Relaxed structures: Zn3Se2Te

The amount of As in Zn3Se2Te was varied, by putting it in place of one Te atom in cells of 36 and 24 atoms. In each cell the atoms and the lattice relaxed.

Zn3Se2Te (Cc), relaxed in r2SCAN (our DFT code):
{"group": "Cc", "cell": {"a": 7.121, "b": 12.336, "c": 7.119, "beta": 109.43}, "sites": [["Se", "4a", 0.1095, 0.0828, 0.3686], ["Se", "4a", 0.1106, 0.2461, 0.868], ["Te", "4a", 0.1096, 0.4147, 0.369], ["Zn", "4a", 0.0007, 0.0825, 0.0003], ["Zn", "4a", 0.4742, 0.0933, 0.4806], ["Zn", "4a", 0.4793, 0.2589, 0.9989]]}

Zn3Se2Te (Cc), relaxed in N12 (VASP):
{"group": "Cc", "cell": {"a": 7.095, "b": 12.293, "c": 7.092, "beta": 109.4}, "sites": [["Se", "4a", 0.1096, 0.0829, 0.3684], ["Se", "4a", 0.1105, 0.2462, 0.8679], ["Te", "4a", 0.1097, 0.415, 0.3693], ["Zn", "4a", 0.0003, 0.0824, 0.9998], ["Zn", "4a", 0.4745, 0.0932, 0.4815], ["Zn", "4a", 0.4794, 0.2585, 0.9985]]}

Zn3Se2Te (Cc), relaxed in r2SCAN+SOC (our DFT code):
{"group": "Cc", "cell": {"a": 7.121, "b": 12.337, "c": 7.119, "beta": 109.43}, "sites": [["Se", "4a", 0.1095, 0.0828, 0.3686], ["Se", "4a", 0.1107, 0.2461, 0.868], ["Te", "4a", 0.1096, 0.4147, 0.369], ["Zn", "4a", 0.0007, 0.0825, 0.0003], ["Zn", "4a", 0.4742, 0.0932, 0.4806], ["Zn", "4a", 0.4793, 0.259, 0.9989]]}

Zn3Se2Te (Cc), relaxed in LDA (CP2K):
{"group": "Cc", "cell": {"a": 7.021, "b": 12.164, "c": 7.018, "beta": 109.42}, "sites": [["Se", "4a", 0.1094, 0.0827, 0.3687], ["Se", "4a", 0.1107, 0.246, 0.8678], ["Te", "4a", 0.1097, 0.4147, 0.369], ["Zn", "4a", 0.0011, 0.0825, 0.0008], ["Zn", "4a", 0.4741, 0.0933, 0.4802], ["Zn", "4a", 0.479, 0.2591, 0.9989]]}

As substituting for Te in Zn3Se2Te (Cc), 16.7% As, relaxed in r2SCAN (our DFT code):
36
Lattice="-1.1789 -6.1321 -6.6709 -1.18 6.1263 -6.6654 9.4815 -0.0039 -6.6922" pbc="T T T"
Zn 5.943 -1.022 -16.705
Se 4.845 1.008 -15.811
Zn 4.899 -2.954 -13.337
Zn 4.733 1.004 -13.335
Zn 1.237 -0.97 -13.135
Se 7.219 -3.129 -12.498
Se 3.631 -1.022 -12.475
As 0.099 1.035 -12.474
Te 7.216 1.042 -12.482
Se 3.624 3.011 -12.461
Se 7.225 5.123 -12.493
Zn 0.147 1.147 -10.075
Zn 0.153 -3.188 -10.012
Zn 7.276 -3.179 -10.033
Zn 3.542 -1.023 -10.011
Zn 3.703 2.948 -9.997
Zn 3.685 -4.994 -9.876
Zn 7.272 1.136 -9.871
Te -1.065 -1.028 -9.159
Se 2.445 1.009 -9.157
Se 2.45 -3.034 -9.105
Te 6.021 -1.055 -9.148
Se -1.079 3.089 -9.146
Se 6.016 3.106 -9.135
Te 2.46 5.083 -9.104
Zn 2.348 1.009 -6.693
Zn -1.022 3.178 -6.669
Zn -0.985 -5.118 -6.595
Zn 2.424 -3.131 -6.597
Zn 6.069 -1.154 -6.544
Zn -1.032 -1.143 -6.541
Se 1.293 -1.04 -5.807
Te 4.826 1.04 -5.814
Se 1.285 3.042 -5.807
Zn 1.177 -1.004 -3.347
Se 0.109 1.015 -2.431

As substituting for Te in Zn3Se2Te (Cc), 16.7% As, relaxed in PBEsol (our DFT code):
36
Lattice="-1.1718 -6.0922 -6.628 -1.1728 6.0866 -6.6226 9.4212 -0.0038 -6.6486" pbc="T T T"
Zn 5.906 -1.014 -16.596
Se 4.814 1.002 -15.709
Zn 4.868 -2.936 -13.25
Zn 4.703 0.998 -13.25
Zn 1.231 -0.969 -13.051
Se 7.171 -3.112 -12.417
Se 3.607 -1.017 -12.396
As 0.098 1.028 -12.394
Te 7.169 1.033 -12.402
Se 3.597 2.992 -12.382
Se 7.18 5.091 -12.412
Zn 7.23 -3.157 -9.967
Zn 0.145 1.141 -10.006
Zn 0.15 -3.166 -9.947
Zn 3.52 -1.015 -9.948
Zn 3.679 2.929 -9.933
Zn 3.661 -4.961 -9.812
Zn 7.225 1.13 -9.807
Te -1.057 -1.019 -9.098
Te 5.982 -1.046 -9.09
Se 2.428 1.003 -9.097
Se -1.073 3.069 -9.084
Se 5.976 3.086 -9.075
Se 2.433 -3.012 -9.046
Te 2.444 5.049 -9.045
Zn -0.984 -5.086 -6.556
Zn 2.411 -3.107 -6.558
Zn 2.334 1.001 -6.65
Zn -1.016 3.158 -6.624
Zn -1.025 -1.137 -6.498
Zn 6.031 -1.149 -6.501
Se 1.287 -1.035 -5.77
Te 4.796 1.031 -5.777
Se 1.278 3.023 -5.769
Zn 1.17 -0.997 -3.326
Se 0.108 1.008 -2.414

As substituting for Te in Zn3Se2Te (Cc), 16.7% As, relaxed in N12 (VASP):
36
Lattice="-1.1775 -6.1125 -6.6479 -1.1789 6.1085 -6.6439 9.4458 -0.0032 -6.6654" pbc="T T T"
Zn 5.919 -1.016 -16.643
Se 4.823 1.009 -15.755
Zn 4.873 -2.951 -13.288
Zn 4.714 1.001 -13.286
Zn 1.233 -0.973 -13.094
Se 7.187 -3.117 -12.452
Se 3.615 -1.019 -12.43
As 0.094 1.03 -12.434
Te 7.186 1.036 -12.438
Se 3.608 3.004 -12.417
Se 7.195 5.106 -12.447
Zn 0.145 -3.171 -9.976
Zn 7.244 -3.162 -9.994
Zn 3.528 -1.018 -9.972
Zn 0.145 1.143 -10.036
Zn 3.683 2.946 -9.96
Zn 3.671 -4.978 -9.841
Zn 7.239 1.133 -9.838
Se 2.437 -3.024 -9.074
Te -1.064 -1.02 -9.128
Te 5.996 -1.047 -9.114
Se 2.434 1.009 -9.123
Se -1.08 3.082 -9.117
Se 5.99 3.098 -9.102
Te 2.446 5.073 -9.074
Zn 2.339 1.004 -6.665
Zn -0.99 -5.102 -6.573
Zn 2.418 -3.119 -6.574
Zn -1.024 3.163 -6.647
Zn -1.031 -1.138 -6.521
Zn 6.046 -1.148 -6.521
Se 1.286 -1.039 -5.786
Te 4.806 1.033 -5.792
Se 1.277 3.033 -5.788
Zn 1.172 -0.997 -3.333
Se 0.105 1.015 -2.424

As substituting for Te in Zn3Se2Te (Cc), 16.7% As, relaxed in LDA (CP2K):
36
Lattice="-1.1622 -6.0455 -6.5776 -1.1638 6.0425 -6.5746 9.3497 -0.0028 -6.5999" pbc="T T T"
Zn 5.86 -1.003 -16.476
Se 4.778 0.996 -15.592
Zn 4.834 -2.91 -13.153
Zn 4.666 0.993 -13.151
Zn 1.224 -0.961 -12.953
Se 7.118 -3.088 -12.324
Se 3.58 -1.007 -12.304
As 0.098 1.025 -12.303
Te 7.116 1.031 -12.31
Se 3.568 2.97 -12.291
Se 7.125 5.057 -12.324
Zn 0.153 -3.141 -9.874
Zn 7.177 -3.136 -9.892
Zn 3.491 -1.006 -9.875
Zn 0.147 1.134 -9.93
Zn 3.654 2.905 -9.861
Zn 3.635 -4.924 -9.736
Zn 7.172 1.123 -9.733
Se 2.416 -2.988 -8.978
Te -1.048 -1.01 -9.031
Te 5.937 -1.039 -9.023
Se 2.411 0.996 -9.029
Se -1.063 3.048 -9.019
Se 5.932 3.066 -9.01
Te 2.426 5.01 -8.978
Zn 2.313 0.995 -6.601
Zn -1.007 3.139 -6.578
Zn -0.979 -5.046 -6.507
Zn 2.391 -3.077 -6.511
Zn 5.983 -1.141 -6.452
Zn -1.019 -1.128 -6.45
Se 1.276 -1.026 -5.727
Te 4.759 1.026 -5.734
Se 1.268 3.002 -5.727
Zn 1.159 -0.988 -3.301
Se 0.109 1.002 -2.395

As substituting for Te in Zn3Se2Te (Cc), 25% As, relaxed in r2SCAN (our DFT code):
24
Lattice="-7.0737 0.0043 0.0038 -3.5406 6.1316 0.0062 -2.3707 -0.008 -13.308" pbc="T T T"
Zn -9.276 1.009 -13.225
Zn -5.866 3.028 -13.198
Zn -9.415 5.135 -13.065
Se -7.001 5.115 -12.451
As -6.994 1.032 -12.437
Se -10.539 3.008 -12.448
Zn -6.929 1.151 -10.039
Zn -10.47 2.952 -10
Zn -7.093 5.119 -10.008
Se -4.643 1.013 -9.129
Se -8.162 3.091 -9.13
Te -4.617 5.102 -9.146
Zn -4.738 1.012 -6.67
Zn -8.11 3.168 -6.668
Zn -4.58 4.997 -6.54
Te -2.271 1.041 -5.777
Se -5.815 3.028 -5.776
Se -9.34 5.108 -5.772
Zn -5.753 2.951 -3.296
Zn -9.447 5.118 -3.297
Zn -2.231 1.139 -3.158
Se -6.976 1.014 -2.423
Se -3.465 3.1 -2.406
Te -6.991 5.086 -2.406

As substituting for Te in Zn3Se2Te (Cc), 25% As, relaxed in PBEsol (our DFT code):
24
Lattice="-7.0269 0.0042 0.004 -3.517 6.0941 0.0043 -2.3546 -0.0036 -13.2235" pbc="T T T"
Zn -9.219 1.006 -13.144
Zn -5.824 3.018 -13.118
Zn -9.35 5.101 -12.982
As -6.945 1.032 -12.36
Se -10.469 2.993 -12.372
Se -6.953 5.09 -12.377
Zn -6.884 1.146 -9.973
Zn -10.401 2.937 -9.936
Zn -7.044 5.09 -9.946
Se -4.612 1.009 -9.071
Se -8.107 3.075 -9.073
Te -4.584 5.075 -9.089
Zn -4.706 1.007 -6.628
Zn -8.057 3.149 -6.627
Zn -4.551 4.965 -6.5
Te -2.256 1.034 -5.74
Se -5.778 3.009 -5.738
Se -9.277 5.079 -5.737
Zn -5.715 2.936 -3.276
Zn -9.383 5.089 -3.28
Zn -2.218 1.134 -3.139
Se -6.93 1.009 -2.406
Se -3.442 3.087 -2.389
Te -6.944 5.057 -2.389

As substituting for Te in Zn3Se2Te (Cc), 25% As, relaxed in N12 (VASP):
24
Lattice="-7.0495 0.0037 0.0012 -3.5279 6.1139 0.004 -2.3674 -0.0062 -13.2663" pbc="T T T"
Zn -9.253 1.006 -13.182
Zn -5.853 3.024 -13.165
Zn -9.388 5.117 -13.042
As -6.972 1.03 -12.395
Se -10.508 3.002 -12.411
Se -6.985 5.102 -12.413
Zn -6.905 1.146 -9.997
Zn -10.437 2.948 -9.968
Zn -7.069 5.104 -9.973
Se -4.625 1.012 -9.097
Se -8.136 3.082 -9.101
Te -4.602 5.09 -9.121
Zn -4.718 1.008 -6.646
Zn -8.088 3.152 -6.646
Zn -4.569 4.986 -6.529
Te -2.265 1.035 -5.753
Se -5.796 3.02 -5.765
Se -9.311 5.092 -5.763
Zn -5.737 2.946 -3.296
Zn -9.416 5.106 -3.299
Zn -2.223 1.135 -3.142
Se -6.95 1.013 -2.415
Se -3.456 3.095 -2.404
Te -6.97 5.073 -2.409

As substituting for Te in Zn3Se2Te (Cc), 25% As, relaxed in r2SCAN+SOC (our DFT code):
24
Lattice="-7.0761 0.0023 0.0088 -3.54 6.1234 0.005 -2.3621 -0.0005 -13.3225" pbc="T T T"
Zn -9.267 1.013 -13.224
Zn -5.848 3.024 -13.214
Zn -9.398 5.141 -13.077
As -6.987 1.043 -12.45
Se -10.53 3.019 -12.456
Se -6.992 5.112 -12.465
Zn -6.933 1.148 -10.058
Zn -10.469 2.949 -10.009
Zn -7.091 5.113 -10.022
Te -4.615 5.098 -9.15
Se -4.643 1.015 -9.138
Se -8.161 3.089 -9.134
Zn -4.737 1.012 -6.683
Zn -8.108 3.167 -6.676
Zn -4.578 4.989 -6.549
Te -2.27 1.043 -5.782
Se -5.814 3.024 -5.776
Se -9.338 5.105 -5.774
Zn -5.749 2.947 -3.295
Zn -9.445 5.114 -3.299
Zn -2.224 1.141 -3.162
Se -6.975 1.014 -2.416
Se -3.46 3.101 -2.411
Te -6.988 5.082 -2.407

As substituting for Te in Zn3Se2Te (Cc), 25% As, relaxed in HSE06 (our DFT code):
24
Lattice="-7.1095 0.0053 0.0026 -3.5593 6.1795 0.0031 -2.385 -0.0022 -13.3876" pbc="T T T"
Zn -9.337 1.026 -13.316
Zn -5.912 3.068 -13.286
Zn -9.475 5.17 -13.15
As -7.024 1.044 -12.512
Se -10.595 3.032 -12.522
Se -7.037 5.167 -12.526
Zn -6.967 1.162 -10.088
Zn -10.526 2.98 -10.056
Zn -7.132 5.162 -10.064
Se -4.665 1.025 -9.182
Se -8.205 3.12 -9.186
Te -4.642 5.145 -9.203
Zn -4.764 1.025 -6.706
Zn -8.154 3.194 -6.708
Zn -4.604 5.039 -6.58
Te -2.282 1.05 -5.815
Se -5.844 3.057 -5.814
Se -9.386 5.151 -5.813
Zn -5.781 2.98 -3.319
Zn -9.493 5.159 -3.322
Zn -2.242 1.149 -3.178
Se -7.005 1.025 -2.445
Se -3.48 3.126 -2.428
Te -7.024 5.13 -2.428

As substituting for Te in Zn3Se2Te (Cc), 25% As, relaxed in LDA (CP2K):
24
Lattice="-6.9762 0.0032 0.0069 -3.4908 6.0451 0.0042 -2.3321 -0.0007 -13.1253" pbc="T T T"
Zn -9.149 1 -13.04
Zn -5.77 2.997 -13.023
Zn -9.271 5.062 -12.883
As -6.89 1.029 -12.268
Se -10.387 2.973 -12.277
Se -6.897 5.05 -12.285
Zn -6.834 1.136 -9.896
Zn -10.321 2.912 -9.861
Zn -6.992 5.05 -9.872
Se -4.577 1.002 -9.005
Se -8.046 3.051 -9.004
Te -4.548 5.034 -9.021
Zn -4.671 0.998 -6.581
Zn -7.995 3.126 -6.578
Zn -4.515 4.924 -6.451
Te -2.238 1.029 -5.697
Se -5.733 2.984 -5.693
Se -9.207 5.038 -5.692
Zn -5.671 2.912 -3.25
Zn -9.316 5.05 -3.253
Zn -2.198 1.127 -3.114
Se -6.877 1.003 -2.382
Se -3.415 3.065 -2.371
Te -6.892 5.017 -2.369
